Relaxed structures: GaAl2N3

A uniaxial stress strained GaAl2N3 along [11-20]. Positive strain is tensile. Indices refer to the conventional cell of the ordered crystal (P-3m1). On the cubic axes of the simpler crystal in which Al and Ga aren't told apart, [11-20] is of the type <110>. The atoms and the rest of the lattice relaxed, so that the only stress is the imposed one.

GaAl2N3 (P-3m1), -1% uniaxial strain along [11-20], relaxed in r2SCAN (VASP):
{"group": "C2/m", "cell": {"a": 5.034, "b": 2.869, "c": 7.113, "beta": 90.33}, "sites": [["Al", "4i", 0.1662, 0.5, 0.1635], ["Ga", "2c", 0, 0, 0.5], ["N", "2a", 0, 0, 0], ["N", "4i", 0.1667, 0.5, 0.6757]]}

GaAl2N3 (P-3m1), -1% uniaxial strain along [11-20], relaxed in PBEsol (Quantum ESPRESSO):
{"group": "C2/m", "cell": {"a": 5.045, "b": 2.876, "c": 7.127, "beta": 90.31}, "sites": [["Al", "4i", 0.1663, 0.5, 0.1637], ["Ga", "2c", 0, 0, 0.5], ["N", "2a", 0, 0, 0], ["N", "4i", 0.1666, 0.5, 0.6753]]}

GaAl2N3 (P-3m1), -1% uniaxial strain along [11-20], relaxed in LDA (VASP):
{"group": "C2/m", "cell": {"a": 5.007, "b": 2.854, "c": 7.071, "beta": 90.29}, "sites": [["Al", "4i", 0.1663, 0.5, 0.1637], ["Ga", "2c", 0, 0, 0.5], ["N", "2a", 0, 0, 0], ["N", "4i", 0.1666, 0.5, 0.675]]}

GaAl2N3 (P-3m1), +1% uniaxial strain along [11-20], relaxed in r2SCAN (VASP):
{"group": "C2/m", "cell": {"a": 5.007, "b": 2.927, "c": 7.102, "beta": 90.33}, "sites": [["Al", "4i", 0.1671, 0.5, 0.8365], ["Ga", "2c", 0, 0, 0.5], ["N", "2a", 0, 0, 0], ["N", "4i", 0.1667, 0.5, 0.3244]]}

GaAl2N3 (P-3m1), +1% uniaxial strain along [11-20], relaxed in PBEsol (Quantum ESPRESSO):
{"group": "C2/m", "cell": {"a": 5.018, "b": 2.934, "c": 7.115, "beta": 90.32}, "sites": [["Al", "4i", 0.167, 0.5, 0.8363], ["Ga", "2c", 0, 0, 0.5], ["N", "2a", 0, 0, 0], ["N", "4i", 0.1668, 0.5, 0.3248]]}

GaAl2N3 (P-3m1), +1% uniaxial strain along [11-20], relaxed in LDA (VASP):
{"group": "C2/m", "cell": {"a": 4.98, "b": 2.912, "c": 7.059, "beta": 90.3}, "sites": [["Al", "4i", 0.167, 0.5, 0.8362], ["Ga", "2c", 0, 0, 0.5], ["N", "2a", 0, 0, 0], ["N", "4i", 0.1668, 0.5, 0.3251]]}

GaAl2N3 (P-3m1), +2% uniaxial strain along [11-20], relaxed in r2SCAN (VASP):
{"group": "C2/m", "cell": {"a": 4.994, "b": 2.956, "c": 7.098, "beta": 90.68}, "sites": [["Al", "4i", 0.1674, 0.5, 0.8364], ["Ga", "2c", 0, 0, 0.5], ["N", "2a", 0, 0, 0], ["N", "4i", 0.1667, 0.5, 0.3244]]}

GaAl2N3 (P-3m1), +2% uniaxial strain along [11-20], relaxed in PBEsol (Quantum ESPRESSO):
{"group": "C2/m", "cell": {"a": 5.005, "b": 2.963, "c": 7.11, "beta": 90.64}, "sites": [["Al", "4i", 0.1673, 0.5, 0.8362], ["Ga", "2c", 0, 0, 0.5], ["N", "2a", 0, 0, 0], ["N", "4i", 0.1669, 0.5, 0.3249]]}

GaAl2N3 (P-3m1), +2% uniaxial strain along [11-20], relaxed in LDA (VASP):
{"group": "C2/m", "cell": {"a": 4.968, "b": 2.941, "c": 7.053, "beta": 90.61}, "sites": [["Al", "4i", 0.1673, 0.5, 0.8361], ["Ga", "2c", 0, 0, 0.5], ["N", "2a", 0, 0, 0], ["N", "4i", 0.167, 0.5, 0.3251]]}

GaAl2N3 (P-3m1), +2% uniaxial strain along [11-20], other dimensions held, relaxed in r2SCAN (VASP):
{"group": "C2/m", "cell": {"a": 5.02, "b": 2.956, "c": 7.107, "beta": 90.0}, "sites": [["Al", "4i", 0.1675, 0.5, 0.1636], ["Ga", "2c", 0, 0, 0.5], ["N", "2a", 0, 0, 0], ["N", "4i", 0.1659, 0.5, 0.6755]]}

GaAl2N3 (P-3m1), +2% uniaxial strain along [11-20], other dimensions held, relaxed in PBEsol (Quantum ESPRESSO):
{"group": "C2/m", "cell": {"a": 5.032, "b": 2.963, "c": 7.121, "beta": 90.0}, "sites": [["Al", "4i", 0.1674, 0.5, 0.1638], ["Ga", "2c", 0, 0, 0.5], ["N", "2a", 0, 0, 0], ["N", "4i", 0.1661, 0.5, 0.6751]]}

GaAl2N3 (P-3m1), +2% uniaxial strain along [11-20], other dimensions held, relaxed in LDA (VASP):
{"group": "C2/m", "cell": {"a": 4.993, "b": 2.941, "c": 7.065, "beta": 90.0}, "sites": [["Al", "4i", 0.1673, 0.5, 0.1639], ["Ga", "2c", 0, 0, 0.5], ["N", "2a", 0, 0, 0], ["N", "4i", 0.1662, 0.5, 0.6748]]}
